Crystal record: TaW2Sn (Ama2)

This crystal was modelled from Nb3Sn (Pm-3n) by replacing Nb by W, then replacing 33.3% of the W by Ta in an ordered pattern.

Structure relaxed by r2SCAN in the program VASP. Also run on that structure: the hybrid HSE06 (VASP). Relaxed separately: PBEsol (GPAW) and the machine-learned potential MACE-MPA-0.

Computing times, on virtual CPUs of a shared Intel Xeon server
Method | k-points | One run
r2SCAN (VASP) | 7×7×7 | not given
r2SCAN (GPAW) | 7×7×7 | 2.2 min on 8 CPUs
PBEsol (GPAW) | 7×7×7 | 3.2 min on 2 CPUs
r2SCAN-L (VASP) | 7×7×7 | not given
HSE06 (VASP) | 6×6×6 | not given
MACE-MPA-0 | n/a | under 1 s on 1 CPU
One run is the wall time to compute the 8-atom cell from scratch, at fixed geometry with those k-points, plus any analysis of its bands, orbitals and charges, which differs between methods. HSE06 (VASP) takes its exact exchange from every second k-point along each axis.

HSE06 tends to make a metal's bands too wide and its moments too large, so a GGA is often nearer to measurement. The density of states is a broadened average over interpolated bands, and can be 20% or more from the value at the Fermi level itself.

The crystal is orthorhombic (Ama2). Its primitive cell in POSCAR format:
TaW2Sn
1.0
5.167 0 -0.0026
0 5.1682 0
-0.0026 0 5.167
Ta W Sn
2 4 2
Direct
0.2513 0 0.5005
0.0005 0.5 0.7513
0.7505 0 0.5006
0.4989 0.75 0.9989
0.4989 0.25 0.9989
0.0006 0.5 0.2505
0.9978 0 0.0015
0.5015 0.5 0.4978

Formation energy (eV/atom): r2SCAN gives 0.162, PBEsol gives 0.111, MACE-MPA-0 gives 0.160
Volume per atom (Å³): r2SCAN gives 17.25, PBEsol gives 16.94, MACE-MPA-0 gives 17.24
Bulk modulus (GPa): MACE-MPA-0 gives 280
Density of states within 0.4 eV of E_F (states/eV per atom): r2SCAN gives 0.42, HSE06 gives 0.35, PBEsol gives 0.44

It has no band gap in r2SCAN, and the states at the Fermi level are mainly W d and Ta d. It has none in HSE06 either.

At 0 K, MACE-MPA-0 finds no imaginary vibration in a supercell of 64 atoms. In r2SCAN it is unstable against its elements.